Relaxed structures: BaSr2Sc2O6

Films of BaSr2Sc2O6 with (101) faces were cut to different thicknesses. Each has the bulk's composition, and bare surfaces. Indices refer to the conventional cell of the ordered crystal (I4/mmm). The in-plane lattice was held at the bulk's, and all atoms relaxed.

The (101) surface of BaSr2Sc2O6 (I4/mmm), 4.0 Å film, relaxed in HSE06:
11
Lattice="4.0921 0 0 -2.046 10.5278 0 0 0 16.285" pbc="T T F"
O 0 1.364 6.359
Sc 2.046 1.738 6.619
O 2.046 3.578 7.269
Sr 2.046 5.928 7.719
O 0 7.936 7.868
Ba 2.046 9.726 8.143
O 2.046 0.988 8.417
Sr 0 2.995 8.566
O 0 5.346 9.016
Sc 0 7.186 9.666
O 2.046 7.56 9.926

The (101) surface of BaSr2Sc2O6 (I4/mmm), 4.0 Å film, relaxed in PBEsol:
11
Lattice="4.0742 0 0 -2.0371 10.438 0 0 0 16.285" pbc="T T F"
O 0 1.337 6.382
Sc 2.037 1.714 6.625
O 2.037 3.549 7.285
Sr 2.037 5.891 7.72
O 0 7.875 7.858
Ba 2.037 9.643 8.143
O 2.037 0.973 8.427
Sr 0 2.957 8.565
O 0 5.299 9
Sc 0 7.134 9.66
O 2.037 7.51 9.904

The (101) surface of BaSr2Sc2O6 (I4/mmm), 4.0 Å film, relaxed in r2SCAN:
11
Lattice="4.0977 0 0 -2.0488 10.5394 0 0 0 16.285" pbc="T T F"
O 0 1.365 6.365
Sc 2.049 1.744 6.614
O 2.049 3.585 7.271
Sr 2.049 5.945 7.712
O 0 7.935 7.86
Ba 2.049 9.737 8.143
O 2.049 0.998 8.425
Sr 0 2.989 8.573
O 0 5.348 9.014
Sc 0 7.19 9.671
O 2.049 7.569 9.92

The (101) surface of BaSr2Sc2O6 (I4/mmm), 4.0 Å film, relaxed in r2SCAN+D3(BJ)-ATM:
11
Lattice="4.0868 0 0 -2.0434 10.5102 0 0 0 16.285" pbc="T T F"
O 0 1.353 6.36
Sc 2.043 1.739 6.61
O 2.043 3.579 7.264
Sr 2.043 5.932 7.708
O 0 7.907 7.859
Ba 2.043 9.71 8.143
O 2.043 1.002 8.426
Sr 0 2.977 8.577
O 0 5.33 9.021
Sc 0 7.17 9.675
O 2.043 7.556 9.925

The (101) surface of BaSr2Sc2O6 (I4/mmm), 8.0 Å film, relaxed in HSE06:
22
Lattice="4.0921 0 0 -2.046 10.5278 0 0 0 20.2809" pbc="T T F"
O 0 1.515 6.348
Sc 2.046 1.895 6.655
O 2.046 3.643 7.461
Sr 2.046 6.027 7.792
O 0 7.696 7.817
Ba 2.046 9.707 7.905
O 2.046 0.804 8.317
Sr 0 3.007 8.875
O 0 5.347 9.533
Sc 0 7.273 9.83
O 2.046 7.632 9.918
O 0 0.49 10.363
Sc 2.046 0.849 10.451
O 2.046 2.775 10.748
Sr 2.046 5.115 11.405
O 0 7.318 11.964
Ba 2.046 8.943 12.376
O 2.046 0.426 12.464
Sr 0 2.095 12.489
O 0 4.479 12.82
Sc 0 6.227 13.626
O 2.046 6.607 13.933

The (101) surface of BaSr2Sc2O6 (I4/mmm), 8.0 Å film, relaxed in PBEsol:
22
Lattice="4.0742 0 0 -2.0371 10.438 0 0 0 20.2809" pbc="T T F"
O 0 1.499 6.378
Sc 2.037 1.882 6.666
O 2.037 3.619 7.495
Sr 2.037 5.984 7.811
O 0 7.644 7.821
Ba 2.037 9.63 7.919
O 2.037 0.8 8.326
Sr 0 2.964 8.883
O 0 5.303 9.531
Sc 0 7.23 9.829
O 2.037 7.586 9.924
O 0 0.466 10.357
Sc 2.037 0.823 10.452
O 2.037 2.749 10.75
Sr 2.037 5.089 11.397
O 0 7.252 11.954
Ba 2.037 8.86 12.362
O 2.037 0.409 12.46
Sr 0 2.068 12.47
O 0 4.434 12.786
Sc 0 6.171 13.615
O 2.037 6.554 13.903

The (101) surface of BaSr2Sc2O6 (I4/mmm), 8.0 Å film, relaxed in r2SCAN:
22
Lattice="4.0977 0 0 -2.0488 10.5394 0 0 0 20.2809" pbc="T T F"
O 0 1.526 6.349
Sc 2.049 1.907 6.646
O 2.049 3.653 7.47
Sr 2.049 6.036 7.792
O 0 7.716 7.811
Ba 2.049 9.717 7.897
O 2.049 0.823 8.318
Sr 0 2.994 8.877
O 0 5.356 9.527
Sc 0 7.289 9.828
O 2.049 7.647 9.919
O 0 0.484 10.362
Sc 2.049 0.842 10.453
O 2.049 2.775 10.754
Sr 2.049 5.137 11.404
O 0 7.308 11.963
Ba 2.049 8.953 12.384
O 2.049 0.415 12.469
Sr 0 2.095 12.489
O 0 4.478 12.811
Sc 0 6.224 13.635
O 2.049 6.605 13.932

The (101) surface of BaSr2Sc2O6 (I4/mmm), 8.0 Å film, relaxed in r2SCAN+D3(BJ)-ATM:
22
Lattice="4.0868 0 0 -2.0434 10.5102 0 0 0 20.2809" pbc="T T F"
O 0 1.518 6.347
Sc 2.043 1.902 6.647
O 2.043 3.645 7.474
Sr 2.043 6.02 7.794
O 0 7.697 7.811
Ba 2.043 9.686 7.895
O 2.043 0.823 8.321
Sr 0 2.983 8.883
O 0 5.342 9.53
Sc 0 7.274 9.83
O 2.043 7.635 9.919
O 0 0.473 10.362
Sc 2.043 0.834 10.451
O 2.043 2.766 10.751
Sr 2.043 5.126 11.398
O 0 7.285 11.96
Ba 2.043 8.932 12.386
O 2.043 0.412 12.47
Sr 0 2.088 12.487
O 0 4.463 12.807
Sc 0 6.206 13.634
O 2.043 6.591 13.934

The (101) surface of BaSr2Sc2O6 (I4/mmm), 12.0 Å film, relaxed in HSE06:
33
Lattice="4.0921 0 0 -2.046 10.5278 0 0 0 24.2767" pbc="T T F"
O 0 1.461 6.389
Sc 2.046 1.853 6.707
O 2.046 3.586 7.527
Sr 2.046 5.987 7.712
O 0 7.538 7.734
Ba 2.046 9.688 7.924
O 2.046 0.76 8.368
Sr 0 2.966 8.964
O 0 5.245 9.642
Sc 0 7.173 9.775
O 2.046 7.542 9.792
O 0 0.542 10.355
Sc 2.046 0.884 10.505
O 2.046 2.781 10.948
Sr 2.046 5.181 11.474
O 0 7.202 11.876
Ba 2.046 8.924 12.138
O 2.046 0.118 12.4
Sr 0 2.139 12.803
O 0 4.539 13.328
Sc 0 6.436 13.772
O 2.046 6.778 13.921
Sc 2.046 0.147 14.502
O 2.046 10.305 14.485
O 2.046 2.075 14.634
Sr 2.046 4.354 15.312
O 0 6.56 15.909
Ba 2.046 8.16 16.353
O 0 10.31 16.543
Sr 0 1.333 16.565
O 0 3.734 16.75
Sc 0 5.467 17.569
O 2.046 5.859 17.888

The (101) surface of BaSr2Sc2O6 (I4/mmm), 12.0 Å film, relaxed in PBEsol:
33
Lattice="4.0742 0 0 -2.0371 10.438 0 0 0 24.2767" pbc="T T F"
O 0 1.45 6.426
Sc 2.037 1.841 6.726
O 2.037 3.563 7.57
Sr 2.037 5.946 7.74
O 0 7.486 7.748
Ba 2.037 9.61 7.948
O 2.037 0.756 8.384
Sr 0 2.927 8.976
O 0 5.202 9.653
Sc 0 7.131 9.783
O 2.037 7.491 9.805
O 0 0.52 10.354
Sc 2.037 0.869 10.509
O 2.037 2.762 10.958
Sr 2.037 5.149 11.476
O 0 7.144 11.878
Ba 2.037 8.848 12.138
O 2.037 0.113 12.399
Sr 0 2.109 12.801
O 0 4.495 13.318
Sc 0 6.389 13.767
O 2.037 6.738 13.923
Sc 2.037 0.127 14.494
O 2.037 10.205 14.472
O 2.037 2.055 14.623
Sr 2.037 4.33 15.3
O 0 6.501 15.893
Ba 2.037 8.085 16.329
Sr 0 1.311 16.537
O 0 10.209 16.529
O 0 3.694 16.707
Sc 0 5.416 17.551
O 2.037 5.808 17.851

The (101) surface of BaSr2Sc2O6 (I4/mmm), 12.0 Å film, relaxed in r2SCAN:
33
Lattice="4.0977 0 0 -2.0488 10.5394 0 0 0 24.2767" pbc="T T F"
O 0 1.471 6.385
Sc 2.049 1.863 6.693
O 2.049 3.594 7.528
Sr 2.049 5.992 7.714
O 0 7.572 7.726
Ba 2.049 9.693 7.91
O 2.049 0.782 8.366
Sr 0 2.953 8.957
O 0 5.258 9.618
Sc 0 7.191 9.768
O 2.049 7.553 9.79
O 0 0.542 10.355
Sc 2.049 0.886 10.501
O 2.049 2.788 10.949
Sr 2.049 5.198 11.475
O 0 7.199 11.871
Ba 2.049 8.934 12.138
O 2.049 0.129 12.405
Sr 0 2.13 12.802
O 0 4.54 13.328
Sc 0 6.442 13.775
O 2.049 6.786 13.922
Sc 2.049 0.137 14.509
O 2.049 10.314 14.487
O 2.049 2.07 14.659
Sr 2.049 4.375 15.32
O 0 6.546 15.911
Ba 2.049 8.174 16.366
Sr 0 1.336 16.563
O 0 10.296 16.551
O 0 3.734 16.748
Sc 0 5.465 17.584
O 2.049 5.857 17.892

The (101) surface of BaSr2Sc2O6 (I4/mmm), 12.0 Å film, relaxed in r2SCAN+D3(BJ)-ATM:
33
Lattice="4.0868 0 0 -2.0434 10.5102 0 0 0 24.2767" pbc="T T F"
O 0 1.464 6.386
Sc 2.043 1.858 6.699
O 2.043 3.586 7.539
Sr 2.043 5.975 7.721
O 0 7.556 7.73
Ba 2.043 9.661 7.913
O 2.043 0.78 8.373
Sr 0 2.942 8.968
O 0 5.244 9.623
Sc 0 7.176 9.772
O 2.043 7.541 9.793
O 0 0.536 10.358
Sc 2.043 0.88 10.503
O 2.043 2.782 10.951
Sr 2.043 5.185 11.477
O 0 7.179 11.871
Ba 2.043 8.909 12.138
O 2.043 0.128 12.406
Sr 0 2.123 12.8
O 0 4.526 13.325
Sc 0 6.427 13.774
O 2.043 6.772 13.918
Sc 2.043 0.131 14.505
O 2.043 10.277 14.483
O 2.043 2.064 14.654
Sr 2.043 4.366 15.309
O 0 6.527 15.904
Ba 2.043 8.157 16.363
O 0 10.262 16.547
Sr 0 1.333 16.555
O 0 3.721 16.738
Sc 0 5.45 17.578
O 2.043 5.843 17.89
